Computed properties of MnTi2ZrO6 (R3)

MnTi2ZrO6 was derived from MnTi2SnO6 (R3; itself made from MnTiO3 by substitution) by replacing Sn by Zr.

Method
GPAW relaxed the cell in PBEsol, with GPAW's PBE PAW data sets, plane waves to 800 eV, Gaussian smearing of 0.1 eV. That geometry also served for r2SCAN (VASP). A copy was also relaxed with the machine-learned potential PET-OMat-S.

Computing times, on virtual CPUs of a shared server
Method | k-points | One run
PBEsol (GPAW) | 7×7×7 | 4.8 min on 8 CPUs
r2SCAN (VASP) | 7×7×7 | not given
PET-OMat-S | n/a | under 1 s on 1 CPU
One run is the wall time to compute the 10-atom cell from scratch, at fixed geometry with those k-points, plus any analysis of its bands, orbitals and charges, which differs between methods.

The density of states is a broadened average over interpolated bands, and can be 20% or more from the value at the Fermi level itself. The orbitals' densities at the program's own Fermi level add up to more than the PBEsol density of states. Two such values in three are over 10% too low, and some by half. PBEsol often misses the gap of magnetic compounds like this one. The spins were started parallel, and another order may lie lower.

Structure
data_MnTi2ZrO6
_symmetry_space_group_name_H-M 'R3'
_symmetry_Int_Tables_number 146
_cell_length_a 5.207
_cell_length_b 5.207
_cell_length_c 14.047
_cell_angle_alpha 90
_cell_angle_beta 90
_cell_angle_gamma 120
loop_
_atom_site_label
_atom_site_fract_x
_atom_site_fract_y
_atom_site_fract_z
O1 0.284 0.3153 0.1056
O2 0.0167 0.3723 0.2695
Ti1 0 0 0.5069
Ti2 0 0 0.0085
Mn1 0 0 0.7137
Zr1 0 0 0.2131

Properties
Spin moment per atom (μB): r2SCAN gives 0.60
Volume per atom (Å³): PET-OMat-S gives 11.52
Bulk modulus (GPa): PET-OMat-S gives 172
Density of states at E_F (states/eV per atom): r2SCAN gives 0.64

Stability
At 0 K, PET-OMat-S finds no imaginary vibration in a supercell of 80 atoms.